Relaxed structures: Zr5Mo

In Zr5Mo, one Zr atom in 20 (next to 4 Mo and 9 Zr) was replaced by Mn or Ta. All runs used one cell of 24 atoms, in which the atoms and the lattice relaxed.

Zr5Mo (P4/mmm), relaxed in r2SCAN+rVV10:
{"group": "P4/mmm", "cell": {"a": 3.342, "c": 11.589}, "sites": [["Mo", "1d", 0.5, 0.5, 0.5], ["Zr", "1a", 0, 0, 0], ["Zr", "2g", 0, 0, 0.3633], ["Zr", "2h", 0.5, 0.5, 0.1806]]}

Zr5Mo (P4/mmm), relaxed in HSE03:
{"group": "P4/mmm", "cell": {"a": 3.344, "c": 11.711}, "sites": [["Mo", "1d", 0.5, 0.5, 0.5], ["Zr", "1a", 0, 0, 0], ["Zr", "2g", 0, 0, 0.3664], ["Zr", "2h", 0.5, 0.5, 0.1803]]}

Zr5Mo (P4/mmm), relaxed in HSE06:
{"group": "P4/mmm", "cell": {"a": 3.345, "c": 11.72}, "sites": [["Mo", "1d", 0.5, 0.5, 0.5], ["Zr", "1a", 0, 0, 0], ["Zr", "2g", 0, 0, 0.367], ["Zr", "2h", 0.5, 0.5, 0.18]]}

Mn substituting for Zr (next to 4 Mo and 9 Zr) in Zr5Mo (P4/mmm), 1 in 20, spin-polarized, relaxed in r2SCAN:
{"group": "I4mm", "cell": {"a": 6.729, "c": 22.713}, "sites": [["Mn", "2a", 0, 0, 0.1841], ["Mo", "8c", 0.2443, 0.2443, 0.7484], ["Zr", "2a", 0, 0, 0.3108], ["Zr", "2a", 0, 0, 0.5131], ["Zr", "2a", 0, 0, 0.6789], ["Zr", "2a", 0, 0, 0.822], ["Zr", "2a", 0, 0, 0.99], ["Zr", "4b", 0, 0.5, 0.0005], ["Zr", "4b", 0, 0.5, 0.1801], ["Zr", "4b", 0, 0.5, 0.3196], ["Zr", "8c", 0.226, 0.226, 0.0912], ["Zr", "8c", 0.2284, 0.2284, 0.4106]]}

Mn substituting for Zr (next to 4 Mo and 9 Zr) in Zr5Mo (P4/mmm), 1 in 20, spin-polarized, relaxed in PBEsol:
{"group": "I4mm", "cell": {"a": 6.544, "c": 22.75}, "sites": [["Mn", "2a", 0, 0, 0.1883], ["Mo", "8c", 0.2421, 0.2421, 0.2445], ["Zr", "2a", 0, 0, 0.3179], ["Zr", "2a", 0, 0, 0.5064], ["Zr", "2a", 0, 0, 0.6765], ["Zr", "2a", 0, 0, 0.8175], ["Zr", "2a", 0, 0, 0.9958], ["Zr", "4b", 0, 0.5, 0.0029], ["Zr", "4b", 0, 0.5, 0.1786], ["Zr", "4b", 0, 0.5, 0.3188], ["Zr", "8c", 0.2316, 0.2316, 0.0943], ["Zr", "8c", 0.246, 0.246, 0.4104]]}

Mn substituting for Zr (next to 4 Mo and 9 Zr) in Zr5Mo (P4/mmm), 1 in 20, spin-polarized, relaxed in r2SCAN+rVV10:
{"group": "I4mm", "cell": {"a": 6.702, "c": 22.636}, "sites": [["Mn", "2a", 0, 0, 0.1842], ["Mo", "8c", 0.2448, 0.2448, 0.7482], ["Zr", "2a", 0, 0, 0.3112], ["Zr", "2a", 0, 0, 0.5127], ["Zr", "2a", 0, 0, 0.6786], ["Zr", "2a", 0, 0, 0.8222], ["Zr", "2a", 0, 0, 0.9903], ["Zr", "4b", 0, 0.5, 0.0006], ["Zr", "4b", 0, 0.5, 0.1799], ["Zr", "4b", 0, 0.5, 0.3196], ["Zr", "8c", 0.2268, 0.2268, 0.0914], ["Zr", "8c", 0.2299, 0.2299, 0.4105]]}

Mn substituting for Zr (next to 4 Mo and 9 Zr) in Zr5Mo (P4/mmm), 1 in 20, spin-polarized, relaxed in HSE03:
{"group": "I4mm", "cell": {"a": 6.726, "c": 22.854}, "sites": [["Mn", "2a", 0, 0, 0.1834], ["Mo", "8c", 0.2423, 0.2423, 0.7493], ["Zr", "2a", 0, 0, 0.3097], ["Zr", "2a", 0, 0, 0.5137], ["Zr", "2a", 0, 0, 0.681], ["Zr", "2a", 0, 0, 0.822], ["Zr", "2a", 0, 0, 0.9896], ["Zr", "4b", 0, 0.5, 0.1811], ["Zr", "4b", 0, 0.5, 0.3196], ["Zr", "4b", 0, 0.5, 0.4996], ["Zr", "8c", 0.2236, 0.2236, 0.4106], ["Zr", "8c", 0.2254, 0.2254, 0.09]]}

Mn substituting for Zr (next to 4 Mo and 9 Zr) in Zr5Mo (P4/mmm), 1 in 20, spin-polarized, relaxed in HSE06 (doubtful: the cells may differ in a second way, such as a distortion that only some of them made, so their differences needn't come from the stated change):
{"group": "I4mm", "cell": {"a": 6.732, "c": 22.829}, "sites": [["Mn", "2a", 0, 0, 0.1832], ["Mo", "8c", 0.2419, 0.2419, 0.7494], ["Zr", "2a", 0, 0, 0.3086], ["Zr", "2a", 0, 0, 0.515], ["Zr", "2a", 0, 0, 0.6815], ["Zr", "2a", 0, 0, 0.8224], ["Zr", "2a", 0, 0, 0.9888], ["Zr", "4b", 0, 0.5, 0.1811], ["Zr", "4b", 0, 0.5, 0.3198], ["Zr", "4b", 0, 0.5, 0.4993], ["Zr", "8c", 0.2211, 0.2211, 0.4108], ["Zr", "8c", 0.2235, 0.2235, 0.0899]]}

Ta substituting for Zr (next to 4 Mo and 9 Zr) in Zr5Mo (P4/mmm), 1 in 20, relaxed in r2SCAN:
{"group": "I4mm", "cell": {"a": 6.686, "c": 23.183}, "sites": [["Mo", "8c", 0.2469, 0.2469, 0.247], ["Ta", "2a", 0, 0, 0.184], ["Zr", "2a", 0, 0, 0.3174], ["Zr", "2a", 0, 0, 0.5027], ["Zr", "2a", 0, 0, 0.6805], ["Zr", "2a", 0, 0, 0.8176], ["Zr", "2a", 0, 0, 0.9987], ["Zr", "4b", 0, 0.5, 0.0014], ["Zr", "4b", 0, 0.5, 0.181], ["Zr", "4b", 0, 0.5, 0.3179], ["Zr", "8c", 0.241, 0.241, 0.0924], ["Zr", "8c", 0.2472, 0.2472, 0.4102]]}

Ta substituting for Zr (next to 4 Mo and 9 Zr) in Zr5Mo (P4/mmm), 1 in 20, relaxed in PBEsol:
{"group": "I4mm", "cell": {"a": 6.599, "c": 22.774}, "sites": [["Mo", "8c", 0.2469, 0.2469, 0.2474], ["Ta", "2a", 0, 0, 0.1826], ["Zr", "2a", 0, 0, 0.3187], ["Zr", "2a", 0, 0, 0.5023], ["Zr", "2a", 0, 0, 0.6795], ["Zr", "2a", 0, 0, 0.8189], ["Zr", "2a", 0, 0, 0.9989], ["Zr", "4b", 0, 0.5, 0.0011], ["Zr", "4b", 0, 0.5, 0.1799], ["Zr", "4b", 0, 0.5, 0.3192], ["Zr", "8c", 0.2428, 0.2428, 0.0919], ["Zr", "8c", 0.2485, 0.2485, 0.4103]]}

Ta substituting for Zr (next to 4 Mo and 9 Zr) in Zr5Mo (P4/mmm), 1 in 20, relaxed in r2SCAN+rVV10:
{"group": "I4mm", "cell": {"a": 6.666, "c": 23.074}, "sites": [["Mo", "8c", 0.2469, 0.2469, 0.2471], ["Ta", "2a", 0, 0, 0.1837], ["Zr", "2a", 0, 0, 0.3177], ["Zr", "2a", 0, 0, 0.5026], ["Zr", "2a", 0, 0, 0.6802], ["Zr", "2a", 0, 0, 0.8179], ["Zr", "2a", 0, 0, 0.9988], ["Zr", "4b", 0, 0.5, 0.0013], ["Zr", "4b", 0, 0.5, 0.1808], ["Zr", "4b", 0, 0.5, 0.3182], ["Zr", "8c", 0.2414, 0.2414, 0.0924], ["Zr", "8c", 0.2476, 0.2476, 0.4101]]}

Ta substituting for Zr (next to 4 Mo and 9 Zr) in Zr5Mo (P4/mmm), 1 in 20, relaxed in HSE03:
{"group": "I4mm", "cell": {"a": 6.667, "c": 23.318}, "sites": [["Mo", "8c", 0.248, 0.248, 0.2472], ["Ta", "2a", 0, 0, 0.1852], ["Zr", "2a", 0, 0, 0.3164], ["Zr", "2a", 0, 0, 0.5028], ["Zr", "2a", 0, 0, 0.6813], ["Zr", "2a", 0, 0, 0.8162], ["Zr", "2a", 0, 0, 0.9982], ["Zr", "4b", 0, 0.5, 0.0015], ["Zr", "4b", 0, 0.5, 0.182], ["Zr", "4b", 0, 0.5, 0.3168], ["Zr", "8c", 0.238, 0.238, 0.0923], ["Zr", "8c", 0.2435, 0.2435, 0.4103]]}

Ta substituting for Zr (next to 4 Mo and 9 Zr) in Zr5Mo (P4/mmm), 1 in 20, relaxed in HSE06 (doubtful: the cells may differ in a second way, such as a distortion that only some of them made, so their differences needn't come from the stated change):
{"group": "I4mm", "cell": {"a": 6.705, "c": 23.108}, "sites": [["Mo", "8c", 0.2487, 0.2487, 0.7474], ["Ta", "2a", 0, 0, 0.187], ["Zr", "2a", 0, 0, 0.3156], ["Zr", "2a", 0, 0, 0.5088], ["Zr", "2a", 0, 0, 0.6791], ["Zr", "2a", 0, 0, 0.8163], ["Zr", "2a", 0, 0, 0.9918], ["Zr", "4b", 0, 0.5, 0.0021], ["Zr", "4b", 0, 0.5, 0.1801], ["Zr", "4b", 0, 0.5, 0.3174], ["Zr", "8c", 0.2245, 0.2245, 0.0915], ["Zr", "8c", 0.23, 0.23, 0.4116]]}
